BaPbMgN6Ge6O6 (R3)

BaPbMgN6Ge6O6 was modelled from Ba2MgN6C6O6 (R-3) by replacing C by Ge, then replacing 50% of the Ba by Pb in an ordered pattern.

How was it computed?
Structure relaxed by HSE06 in the program VASP. Relaxed separately: r2SCAN (VASP) and the machine-learned potential MACE-MPA-0.

Computing times, on virtual CPUs of a shared Intel Xeon server
Method | k-points | One run
HSE06 (VASP) | 2×2×2 | 7.2 min on 16 CPUs
r2SCAN (VASP) | 3×3×3 | 5.4 min on 2 CPUs
revTPSS (VASP) | 3×3×3 | 8.4 min on 1 CPU
rMGGAC (VASP) | 3×3×3 | 20 min on 6 CPUs
HSE12s (VASP) | 2×2×2 | 4.2 min on 16 CPUs
MACE-MPA-0 | n/a | under 1 s on 1 CPU
One run is the wall time to compute the 21-atom cell from scratch, at fixed geometry with those k-points, plus any analysis of its bands, orbitals and charges, which differs between methods. Semilocal runs correct the energies, forces and stresses of HSE06 (VASP) for a coarse k-mesh, and a single run's time leaves them out.

Spin-orbit coupling is left out of the properties listed below, though the crystal holds Pb. The HSE06 k-mesh is coarse, which can put its gap about 0.05 eV off.

Where are the atoms?
{"space_group": "R3 (No. 146, hexagonal axes)", "abc_angstrom": [8.39, 8.39, 16.709], "angles": [90, 90, 120], "sites": [["Ge", "9b", 0.0825, 0.5018, 0.2266], ["Ge", "9b", 0.247, 0.4185, 0.1094], ["N", "9b", 0.0797, 0.5015, 0.1055], ["N", "9b", 0.2476, 0.4176, 0.2282], ["O", "9b", 0.1817, 0.196, 0.0833], ["O", "9b", 0.4828, 0.1349, 0.2545], ["Mg", "3a", 0, 0, 0.9971], ["Pb", "3a", 0, 0, 0.186], ["Ba", "3a", 0, 0, 0.7946]]}

What does the calculation predict?
Property | Method and value
Band gap (eV) | HSE06 gives 4.18, r2SCAN gives 3.16
Formation energy (eV/atom) | HSE06 gives −0.883, r2SCAN gives −0.970, MACE-MPA-0 gives −0.932
Volume per atom (Å³) | HSE06 gives 16.17, r2SCAN gives 15.00, MACE-MPA-0 gives 15.99
Harmonic-mean electron mass (m_e) | r2SCAN gives 1.239

In HSE06 the gap is nearly direct.

What is known of its stability?
At 0 K, MACE-MPA-0 finds it unstable against strain. Its HSE06 energy of mixing from Ba2MgN6Ge6O6 and Pb2MgN6Ge6O6 in the R-3 structure is +4 meV/atom.